Trigonal In4Al2N3AsP2 from first principles

This crystal was modelled from Ga4Al2N3P3 (R3; itself made from GaN by substitution) by replacing 33.3% of the P by As in an ordered pattern, then replacing Ga by In.

Structure relaxed by r2SCAN in the program VASP. Also run on that structure: the hybrid HSE06 (VASP). Relaxed separately: PBEsol (VASP) and the machine-learned potential PET-OMat-S.

Computing times, on virtual CPUs of a shared Intel Xeon server
Method | k-points | One run
r2SCAN (VASP) | 6×6×6 | 3.7 min on 6 CPUs
PBEsol (VASP) | 6×6×6 | 3.6 min on 2 CPUs
HSE06 (VASP) | 6×6×6 | 35 min on 16 CPUs
PET-OMat-S | n/a | under 1 s on 1 CPU
One run is the wall time to compute the 12-atom cell from scratch, at fixed geometry with those k-points, plus any analysis of its bands, orbitals and charges, which differs between methods. HSE06 (VASP) takes its exact exchange from every second k-point along each axis.

The formation energy's elemental references include orthorhombic P. HSE06 tends to make a metal's bands too wide and its moments too large, so a GGA is often nearer to measurement. The density of states is a broadened average over interpolated bands, and can be 20% or more from the value at the Fermi level itself.

The crystal is trigonal (R3). Its primitive cell in POSCAR format:
In4Al2N3AsP2
1.0
0 3.6753 -6.3478
3.1829 -1.8376 -6.3478
-3.1829 -1.8376 -6.3478
N Al As P In
3 2 1 2 4
Direct
0.647 0.0412 0.4231
0.0412 0.4231 0.647
0.4231 0.647 0.0412
0.6822 0.6822 0.6822
0.3439 0.3439 0.3439
0.8795 0.8795 0.8795
0.2129 0.2129 0.2129
0.5563 0.5563 0.5563
0.804 0.1692 0.4776
0.1692 0.4776 0.804
0.0132 0.0132 0.0132
0.4776 0.804 0.1692

Property | r2SCAN | HSE06 | PBEsol | PET-OMat-S
Formation energy (eV/atom) | −0.193 | n/a | −0.096 | −0.077
Volume per atom (Å³) | 18.56 | n/a | 18.34 | 19.04
Bulk modulus (GPa) | n/a | n/a | n/a | 79
Density of states within 0.4 eV of E_F (states/eV per atom) | 0.25 | 0.18 | 0.30 | n/a

It has no band gap in r2SCAN. It has none in HSE06 either.

At 0 K, PET-OMat-S finds no imaginary vibration at the zone centre.